YLu2Ni3In3 (Amm2)

YLu2Ni3In3 was derived from YNiIn (P-62m) by replacing 66.7% of the Y by Lu in an ordered pattern.

The geometry is from r2SCAN (VASP, 500 eV cutoff) under symmetry constraints. Values from PBEsol (VASP) and the machine-learned potential MACE-MPA-0 follow a separate relaxation.

Computing times, on virtual CPUs of a shared Intel Xeon server
Method | k-points | One run
r2SCAN (VASP) | 5×5×8 | not given
r2SCAN (GPAW) | 5×5×8 | 8 min on 8 CPUs
PBEsol (VASP) | 5×5×8 | not given
MACE-MPA-0 | n/a | under 1 s on 1 CPU
One run is the wall time to compute the 9-atom cell from scratch, at fixed geometry with those k-points, plus any analysis of its bands, orbitals and charges, which differs between methods.

The properties listed below are for a state with no moment on Ni. The density of states is a broadened average over interpolated bands, and can be 20% or more from the value at the Fermi level itself.

Property | r2SCAN | PBEsol | MACE-MPA-0
Formation energy (eV/atom) | −0.548 | −0.528 | −0.512
Volume per atom (Å³) | 19.39 | 18.88 | 19.84
Bulk modulus (GPa) | n/a | n/a | 84
Density of states within 0.4 eV of E_F (states/eV per atom) | 0.64 | 0.67 | n/a

It has no band gap in r2SCAN.

At 0 K, MACE-MPA-0 finds no imaginary vibration in a supercell of 18 atoms.

data_YLu2Ni3In3
_symmetry_space_group_name_H-M 'Amm2'
_symmetry_Int_Tables_number 38
_cell_length_a 3.703
_cell_length_b 12.79
_cell_length_c 7.367
_cell_angle_alpha 90
_cell_angle_beta 90
_cell_angle_gamma 90
loop_
_atom_site_label
_atom_site_fract_x
_atom_site_fract_y
_atom_site_fract_z
Ni1 0 0 0.0018
Ni2 0.5 0.1691 0.4995
Lu1 0 0.2047 0.2047
Y1 0 0 0.5895
In1 0.5 0.371 0.3731
In2 0.5 0 0.2543